Computed properties of MgSb2TiS6 (R3)

MgSb2TiS6 was built from MgBi2TiS6 (R3; itself made from BiFeO3 by substitution) by replacing Bi by Sb.

PBEsol: plane-wave DFT (VASP), gave the structure
HSE06: hybrid DFT (VASP), at the PBEsol geometry
PET-OMat-S: machine-learned potential, relaxed for itself

Computing times, on virtual CPUs of a shared server
Method | k-points | One run
PBEsol (VASP) | 4×4×4 | not given
r2SCAN (GPAW) | 4×4×4 | 7.2 min on 2 CPUs
HSE06 (VASP) | 3×3×3 | not given
PET-OMat-S | n/a | under 1 s on 1 CPU
One run is the wall time to compute the 10-atom cell from scratch, at fixed geometry with those k-points, plus any analysis of its bands, orbitals and charges, which differs between methods.

The HSE06 k-mesh misses a band edge, which was reached by a step of 0.19 eV along the PBEsol bands. The formation energy's elemental references include the S8 molecule.

Property | PBEsol | HSE06 | PET-OMat-S
Band gap (eV) | 0.70 | 1.35 | n/a
Formation energy (eV/atom) | −0.791 | n/a | −0.749
Volume per atom (Å³) | 21.56 | n/a | 22.75
Bulk modulus (GPa) | n/a | n/a | 39
Highest TO phonon at Γ (cm⁻¹) | 339 | n/a | 334

In PBEsol the gap is indirect; the valence edge is mainly S p; the conduction edge is mainly Ti d.

At 0 K, PBEsol finds no imaginary vibration at the zone centre.

The crystal is trigonal (R3). Its primitive cell in fractional coordinates:
a, b, c = 6.864, 6.864, 6.864 Å; α, β, γ = 57.51°, 57.51°, 57.51°
Mg 0.7156 0.7156 0.7156
S 0.0882 0.8435 0.4201
S 0.8435 0.4201 0.0882
S 0.4201 0.0882 0.8435
S 0.5546 0.9473 0.3443
S 0.9473 0.3443 0.5546
S 0.3443 0.5546 0.9473
Ti 0.2121 0.2121 0.2121
Sb 0.5151 0.5151 0.5151
Sb 0.0132 0.0132 0.0132

Mg has 6 S at 2.52 to 2.65 Å; Ti has 6 S at 2.36 to 2.51 Å; Sb has 6 S at 2.61 to 2.83 Å.